Hexagonal IrAgGa6 from first principles

IrAgGa6 was modelled from IrAgAl6 (P-6m2; itself made from IrAl3 by substitution) by replacing Al by Ga.

Structure relaxed by PBEsol in the program VASP. Relaxed separately: the machine-learned potential PET-OMat-S.

Computing times, on virtual CPUs of a shared server
Method | k-points | One run
PBEsol (VASP) | 10×10×5 | 2.6 min on 1 CPU
SCAN (VASP) | 10×10×5 | 2.5 min on 4 CPUs
PET-OMat-S | n/a | under 1 s on 1 CPU
One run is the wall time to compute the 8-atom cell from scratch, at fixed geometry with those k-points, plus any analysis of its bands, orbitals and charges, which differs between methods.

A machine-learned potential finds that this structure, once disturbed, distorts and gains at least 116 meV per atom. The density of states is a broadened average over interpolated bands, and can be 20% or more from the value at the Fermi level itself.

Formation energy (eV/atom): PBEsol gives −0.055, PET-OMat-S gives −0.047
Volume per atom (Å³): PBEsol gives 17.13, PET-OMat-S gives 18.28
Density of states at E_F (states/eV per atom): PBEsol gives 0.40

It has no band gap in PBEsol, and the states at the Fermi level are mainly Ga s, Ga p and Ir d.

At 0 K, PET-OMat-S finds it unstable against strain.

data_IrAgGa6
_symmetry_space_group_name_H-M 'P-6m2'
_symmetry_Int_Tables_number 187
_cell_length_a 4.414
_cell_length_b 4.414
_cell_length_c 8.122
_cell_angle_alpha 90
_cell_angle_beta 90
_cell_angle_gamma 120
loop_
_atom_site_label
_atom_site_fract_x
_atom_site_fract_y
_atom_site_fract_z
Ga1 0.3333 0.6667 0
Ga2 0.3333 0.6667 0.5
Ga3 0.6667 0.3333 0.3356
Ga4 0 0 0.1823
Ag1 0.6667 0.3333 0
Ir1 0 0 0.5